Relaxed structures: ZnTe

Films of ZnTe with (110) faces were cut to different thicknesses. Each has the bulk's composition, and bare surfaces. The in-plane lattice was held at the bulk's, and all atoms relaxed.

The (110) surface of ZnTe (F-43m), 6.6 Å film, relaxed in PBE (GPAW):
6
Lattice="6.1629 0 0 0 4.3579 0 0 0 17.3701" pbc="T T F"
Te 4.635 0 6.336
Zn 5.912 2.179 6.985
Zn 3.349 0 8.685
Te 1.75 2.179 8.685
Zn 5.912 2.179 10.385
Te 4.635 0 11.034

The (110) surface of ZnTe (F-43m), 15.3 Å film, relaxed in PBE (GPAW):
14
Lattice="6.1629 0 0 0 4.3579 0 0 0 26.1103" pbc="T T F"
Te 4.566 0 6.318
Zn 5.8 2.179 7.046
Zn 3.194 0 8.59
Te 1.637 2.179 8.722
Te 4.682 0 10.85
Zn 0.07 2.179 10.895
Zn 3.165 0 13.055
Te 1.619 2.179 13.055
Zn 0.07 2.179 15.215
Te 4.682 0 15.26
Te 1.637 2.179 17.388
Zn 3.194 0 17.52
Zn 5.8 2.179 19.064
Te 4.566 0 19.792

The (110) surface of ZnTe (F-43m), 19.7 Å film, relaxed in PBE (GPAW):
18
Lattice="6.1629 0 0 0 4.3579 0 0 0 30.4804" pbc="T T F"
Te 4.552 0 6.319
Zn 5.784 2.179 7.051
Zn 3.177 0 8.589
Te 1.621 2.179 8.728
Te 4.667 0 10.847
Zn 0.056 2.179 10.905
Zn 3.144 0 13.043
Te 1.6 2.179 13.069
Te 4.674 0 15.24
Zn 0.052 2.179 15.24
Zn 3.144 0 17.437
Te 1.6 2.179 17.412
Te 4.667 0 19.633
Zn 0.056 2.179 19.575
Te 1.621 2.179 21.752
Zn 3.177 0 21.892
Zn 5.784 2.179 23.43
Te 4.552 0 24.161
